Relaxed structures: LaNbO4

In LaNbO4, one La atom in 4 was replaced by Na, Gd or Er. All runs used one cell of 24 atoms, in which the atoms and the lattice relaxed.

Na substituting for La in LaNbO4 (C2/c), 1 in 4, spin-polarized, relaxed in PBEsol:
24
Lattice="-0.3075 -5.6597 -3.9438 -0.3075 5.6597 -3.9438 7.2659 0 0.0961" pbc="T T T"
O 4.08 -0.361 -7.006
Nb 2.187 1.116 -6.866
O 0.293 -0.361 -6.725
O 1.863 -2.342 -5.171
O 5.578 3.357 -5.21
O 2.306 0.285 -5.149
Nb 0.517 -1.127 -4.955
La 0.593 4.186 -4.953
La 4.088 -1.474 -4.834
O 5.876 0.361 -4.655
O 2.817 3.318 -4.617
O 6.369 -2.303 -4.481
O 0.188 2.346 -3.335
O 3.88 -3.339 -3.236
O 0.644 -0.339 -3.201
La 6.127 -4.179 -2.874
Nb 6.127 1.105 -2.874
Na 2.494 1.563 -2.922
O 1.108 -3.339 -2.608
O 4.345 -0.339 -2.643
O 4.801 2.346 -2.509
O 6.378 0.361 -1.092
Nb 4.471 -1.127 -0.888
O 2.682 0.285 -0.694

Gd substituting for La in LaNbO4 (C2/c), 1 in 4, spin-polarized, relaxed in PBEsol:
24
Lattice="-0.2626 -5.6597 -3.9117 -0.2626 5.6597 -3.9117 7.2016 0 0.0088" pbc="T T T"
O 4.093 -0.337 -7.065
Nb 2.241 1.146 -6.842
O 0.389 -0.337 -6.62
O 1.938 -2.347 -5.297
O 5.546 3.327 -5.213
O 2.466 0.4 -5.072
La 4.151 -1.477 -4.89
Nb 0.587 -1.143 -4.878
La 0.593 4.183 -4.883
O 5.914 0.334 -4.651
O 6.4 -2.333 -4.551
O 2.807 3.312 -4.476
O 3.876 -3.311 -3.259
O 0.325 2.29 -3.26
O 0.857 -0.358 -3.146
La 6.104 -4.18 -2.926
Nb 6.104 1.152 -2.926
Gd 2.504 1.464 -2.93
O 4.15 -0.358 -2.715
O 1.132 -3.311 -2.602
O 4.682 2.29 -2.601
O 6.295 0.334 -1.201
Nb 4.42 -1.143 -0.983
O 2.541 0.4 -0.789
